Relaxed structures: ZrTiSiGe

In ZrTiSiGe, every Ti atom was replaced by V, Hf or Ta. Each began in the structure of ZrTiSiGe, and the atoms and the lattice relaxed within its symmetry.

ZrTiSiGe (Pmm2), unstable to distortion according to a learned potential, relaxed in PBEsol (GPAW):
{"group": "Pmm2", "cell": {"a": 3.734, "b": 7.463, "c": 4.791}, "sites": [["Ge", "2h", 0.5, 0.2406, 0.0114], ["Si", "2g", 0, 0.2607, 0.5932], ["Ti", "1a", 0, 0, 0.984], ["Ti", "1d", 0.5, 0.5, 0.6098], ["Zr", "1b", 0, 0.5, 0.1165], ["Zr", "1c", 0.5, 0, 0.4864]]}

ZrVSiGe (Pmm2), unstable to distortion according to a learned potential, relaxed in PBEsol (GPAW):
{"group": "Pmm2", "cell": {"a": 3.615, "b": 7.318, "c": 4.837}, "sites": [["Ge", "2h", 0.5, 0.237, 0.9947], ["Si", "2g", 0, 0.2653, 0.6119], ["V", "1a", 0, 0, 0.9627], ["V", "1d", 0.5, 0.5, 0.6263], ["Zr", "1b", 0, 0.5, 0.1386], ["Zr", "1c", 0.5, 0, 0.4652]]}

ZrHfSiGe (Pmm2), unstable to distortion according to a learned potential, relaxed in PBEsol (GPAW):
{"group": "Pmm2", "cell": {"a": 3.902, "b": 7.544, "c": 4.884}, "sites": [["Ge", "2h", 0.5, 0.2495, 0.0442], ["Hf", "1a", 0, 0, 0.0116], ["Hf", "1d", 0.5, 0.5, 0.5866], ["Si", "2g", 0, 0.2508, 0.5582], ["Zr", "1b", 0, 0.5, 0.0908], ["Zr", "1c", 0.5, 0, 0.5123]]}

ZrTaSiGe (Pmm2), unstable to distortion according to a learned potential, relaxed in PBEsol (GPAW):
{"group": "Pmm2", "cell": {"a": 3.76, "b": 7.493, "c": 4.85}, "sites": [["Ge", "2h", 0.5, 0.2463, 0.0271], ["Si", "2g", 0, 0.2558, 0.5836], ["Ta", "1a", 0, 0, 0.0009], ["Ta", "1d", 0.5, 0.5, 0.5879], ["Zr", "1b", 0, 0.5, 0.0935], ["Zr", "1c", 0.5, 0, 0.5024]]}

ZrVSiGe (Pmm2), held on the lattice of ZrTiSiGe, relaxed in PBEsol (GPAW):
{"group": "Pmm2", "cell": {"a": 3.734, "b": 7.463, "c": 4.791}, "sites": [["Ge", "2h", 0.5, 0.2366, 0.9956], ["Si", "2g", 0, 0.2661, 0.6121], ["V", "1a", 0, 0, 0.9578], ["V", "1d", 0.5, 0.5, 0.6292], ["Zr", "1b", 0, 0.5, 0.1383], ["Zr", "1c", 0.5, 0, 0.4653]]}
